Relaxed structures: Ti2AlN

Biaxial strain was applied to Ti2AlN in the (11-20) plane. Positive strain is tensile. The atoms and the rest of the lattice relaxed, so that the only stress is the imposed one.

Ti2AlN (P63/mmc), -1.5% biaxial strain in the (11-20) plane, relaxed in r2SCAN (VASP):
{"group": "Cmcm", "cell": {"a": 3.005, "b": 5.086, "c": 13.408}, "sites": [["Al", "4c", 0, 0.3282, 0.75], ["N", "4a", 0, 0, 0], ["Ti", "8f", 0, 0.334, 0.0866]]}

Ti2AlN (P63/mmc), -1.5% biaxial strain in the (11-20) plane, relaxed in PBEsol (GPAW):
{"group": "Cmcm", "cell": {"a": 2.993, "b": 5.065, "c": 13.338}, "sites": [["Al", "4c", 0, 0.3278, 0.75], ["N", "4a", 0, 0, 0], ["Ti", "8f", 0, 0.3343, 0.0859]]}

Ti2AlN (P63/mmc), -0.75% biaxial strain in the (11-20) plane, relaxed in r2SCAN (VASP):
{"group": "Cmcm", "cell": {"a": 2.992, "b": 5.125, "c": 13.51}, "sites": [["Al", "4c", 0, 0.3309, 0.75], ["N", "4a", 0, 0, 0], ["Ti", "8f", 0, 0.3336, 0.0863]]}

Ti2AlN (P63/mmc), -0.75% biaxial strain in the (11-20) plane, relaxed in PBEsol (GPAW):
{"group": "Cmcm", "cell": {"a": 2.981, "b": 5.103, "c": 13.44}, "sites": [["Al", "4c", 0, 0.3307, 0.75], ["N", "4a", 0, 0, 0], ["Ti", "8f", 0, 0.3338, 0.0856]]}

Ti2AlN (P63/mmc), +0.75% biaxial strain in the (11-20) plane, relaxed in r2SCAN (VASP):
{"group": "Cmcm", "cell": {"a": 2.97, "b": 5.202, "c": 13.714}, "sites": [["Al", "4c", 0, 0.3355, 0.25], ["N", "4a", 0, 0, 0], ["Ti", "8f", 0, 0.3331, 0.5856]]}

Ti2AlN (P63/mmc), +0.75% biaxial strain in the (11-20) plane, relaxed in PBEsol (GPAW):
{"group": "Cmcm", "cell": {"a": 2.958, "b": 5.181, "c": 13.643}, "sites": [["Al", "4c", 0, 0.3357, 0.25], ["N", "4a", 0, 0, 0], ["Ti", "8f", 0, 0.3329, 0.5848]]}

Ti2AlN (P63/mmc), +1.5% biaxial strain in the (11-20) plane, relaxed in r2SCAN (VASP):
{"group": "Cmcm", "cell": {"a": 2.96, "b": 5.241, "c": 13.817}, "sites": [["Al", "4c", 0, 0.3372, 0.25], ["N", "4a", 0, 0, 0], ["Ti", "8f", 0, 0.3331, 0.5852]]}

Ti2AlN (P63/mmc), +1.5% biaxial strain in the (11-20) plane, relaxed in PBEsol (GPAW):
{"group": "Cmcm", "cell": {"a": 2.947, "b": 5.219, "c": 13.744}, "sites": [["Al", "4c", 0, 0.3377, 0.25], ["N", "4a", 0, 0, 0], ["Ti", "8f", 0, 0.3326, 0.5845]]}

Ti2AlN (P63/mmc), +1.5% biaxial strain in the (11-20) plane, other dimensions held, relaxed in r2SCAN (VASP):
{"group": "Cmcm", "cell": {"a": 2.981, "b": 5.241, "c": 13.817}, "sites": [["Al", "4c", 0, 0.3359, 0.25], ["N", "4a", 0, 0, 0], ["Ti", "8f", 0, 0.3332, 0.5851]]}

Ti2AlN (P63/mmc), +1.5% biaxial strain in the (11-20) plane, other dimensions held, relaxed in PBEsol (GPAW):
{"group": "Cmcm", "cell": {"a": 2.969, "b": 5.219, "c": 13.744}, "sites": [["Al", "4c", 0, 0.3362, 0.25], ["N", "4a", 0, 0, 0], ["Ti", "8f", 0, 0.3329, 0.5843]]}
